Relaxed structures: NbMo

Biaxial strain was applied to NbMo in the (001) plane. Positive strain is tensile. Indices refer to the conventional cell of the ordered crystal (Cmmm). On the cubic axes of the simpler crystal in which Nb and Mo aren't told apart, (001) is of the type {110}. The atoms and the rest of the lattice relaxed, so that the only stress is the imposed one.

NbMo (Cmmm), relaxed in LDA (VASP):
{"group": "Cmmm", "cell": {"a": 3.176, "b": 4.513, "c": 4.464}, "sites": [["Mo", "2a", 0, 0, 0], ["Nb", "2c", 0, 0.5, 0.5]]}

NbMo (Cmmm), -1% biaxial strain in the (001) plane, relaxed in LDA (VASP):
{"group": "Cmmm", "cell": {"a": 3.144, "b": 4.468, "c": 4.508}, "sites": [["Mo", "2a", 0, 0, 0], ["Nb", "2c", 0, 0.5, 0.5]]}

NbMo (Cmmm), -2% biaxial strain in the (001) plane, relaxed in LDA (VASP):
{"group": "Cmmm", "cell": {"a": 3.113, "b": 4.423, "c": 4.557}, "sites": [["Mo", "2a", 0, 0, 0], ["Nb", "2c", 0, 0.5, 0.5]]}

NbMo (Cmmm), -3% biaxial strain in the (001) plane, relaxed in LDA (VASP):
{"group": "Cmmm", "cell": {"a": 3.081, "b": 4.378, "c": 4.611}, "sites": [["Mo", "2a", 0, 0, 0], ["Nb", "2c", 0, 0.5, 0.5]]}

NbMo (Cmmm), -3% biaxial strain in the (001) plane, other dimensions held, relaxed in LDA (VASP):
{"group": "Cmmm", "cell": {"a": 3.081, "b": 4.378, "c": 4.463}, "sites": [["Mo", "2a", 0, 0, 0], ["Nb", "2c", 0, 0.5, 0.5]]}
